Relaxed structures: CrPt5

The outermost plane of Pt on both faces of a (010) film of CrPt5 was replaced by Ni, Ir or Au. The film has 12 atoms in its cell. They relaxed, at the in-plane lattice that an earlier step gave it.

A (010) film of CrPt5, about 12 Å thick, spin-polarized, relaxed in PBEsol:
12
Lattice="3.8964 0 0 0 3.8544 0 0 0 22.6551" pbc="T T F"
Pt 0 0 6.587
Pt 1.948 1.927 6.575
Pt 1.948 0 8.417
Cr 0 1.927 8.372
Pt 0 0 10.277
Pt 1.948 1.927 10.33
Pt 1.948 0 12.325
Pt 0 1.927 12.378
Pt 1.948 1.927 14.238
Cr 0 0 14.283
Pt 1.948 0 16.081
Pt 0 1.927 16.069

A (010) film of CrPt5, about 12 Å thick, spin-polarized, relaxed in r2SCAN:
12
Lattice="3.8964 0 0 0 3.8544 0 0 0 22.6551" pbc="T T F"
Pt 0 0 6.486
Pt 1.948 1.927 6.466
Cr 0 1.927 8.323
Pt 1.948 0 8.358
Pt 0 0 10.252
Pt 1.948 1.927 10.326
Pt 1.948 0 12.329
Pt 0 1.927 12.404
Cr 0 0 14.332
Pt 1.948 1.927 14.297
Pt 1.948 0 16.189
Pt 0 1.927 16.169

A (010) film of CrPt5, about 12 Å thick, with Ni for the outermost Pt, spin-polarized, relaxed in PBEsol:
12
Lattice="3.8964 0 0 0 3.8544 0 0 0 22.5057" pbc="T T F"
Ni 0 0 6.787
Ni 1.948 1.927 6.775
Pt 1.948 0 8.293
Cr 0 1.927 8.345
Pt 0 0 10.207
Pt 1.948 1.927 10.24
Pt 1.948 0 12.265
Pt 0 1.927 12.299
Cr 0 0 14.161
Pt 1.948 1.927 14.213
Ni 1.948 0 15.73
Ni 0 1.927 15.719

A (010) film of CrPt5, about 12 Å thick, with Ni for the outermost Pt, spin-polarized, relaxed in r2SCAN (doubtful):
12
Lattice="3.8964 0 0 0 3.8544 0 0 0 22.5057" pbc="T T F"
Ni 0 0 6.585
Ni 1.948 1.927 6.573
Pt 1.948 0 8.192
Cr 0 1.927 8.361
Pt 0 0 10.202
Pt 1.948 1.927 10.226
Pt 1.948 0 12.28
Pt 0 1.927 12.304
Cr 0 0 14.145
Pt 1.948 1.927 14.314
Ni 1.948 0 15.932
Ni 0 1.927 15.921

A (010) film of CrPt5, about 12 Å thick, with Ir for the outermost Pt, spin-polarized, relaxed in PBEsol:
12
Lattice="3.8964 0 0 0 3.8544 0 0 0 22.5057" pbc="T T F"
Ir 0 0 6.594
Ir 1.948 1.927 6.583
Cr 0 1.927 8.193
Pt 1.948 0 8.347
Pt 0 0 10.205
Pt 1.948 1.927 10.256
Pt 1.948 0 12.249
Pt 0 1.927 12.301
Pt 1.948 1.927 14.158
Cr 0 0 14.313
Ir 1.948 0 15.923
Ir 0 1.927 15.912

A (010) film of CrPt5, about 12 Å thick, with Ir for the outermost Pt, spin-polarized, relaxed in r2SCAN (doubtful):
12
Lattice="3.8964 0 0 0 3.8544 0 0 0 22.5057" pbc="T T F"
Ir 0 0 6.49
Ir 1.948 1.927 6.478
Cr 0 1.927 8.19
Pt 1.948 0 8.281
Pt 0 0 10.179
Pt 1.948 1.927 10.24
Pt 1.948 0 12.266
Pt 0 1.927 12.326
Pt 1.948 1.927 14.224
Cr 0 0 14.316
Ir 1.948 0 16.027
Ir 0 1.927 16.016

A (010) film of CrPt5, about 12 Å thick, with Au for the outermost Pt, spin-polarized, relaxed in PBEsol:
12
Lattice="3.8964 0 0 0 3.8544 0 0 0 22.5057" pbc="T T F"
Au 0 0 6.31
Au 1.948 1.927 6.299
Pt 1.948 0 8.309
Cr 0 1.927 8.391
Pt 0 0 10.218
Pt 1.948 1.927 10.248
Pt 1.948 0 12.258
Pt 0 1.927 12.288
Cr 0 0 14.115
Pt 1.948 1.927 14.196
Au 1.948 0 16.207
Au 0 1.927 16.195

A (010) film of CrPt5, about 12 Å thick, with Au for the outermost Pt, spin-polarized, relaxed in r2SCAN:
12
Lattice="3.8964 0 0 0 3.8544 0 0 0 22.5057" pbc="T T F"
Au 0 0 6.193
Au 1.948 1.927 6.178
Pt 1.948 0 8.248
Cr 0 1.927 8.314
Pt 0 0 10.202
Pt 1.948 1.927 10.246
Pt 1.948 0 12.26
Pt 0 1.927 12.303
Cr 0 0 14.192
Pt 1.948 1.927 14.258
Au 1.948 0 16.328
Au 0 1.927 16.312
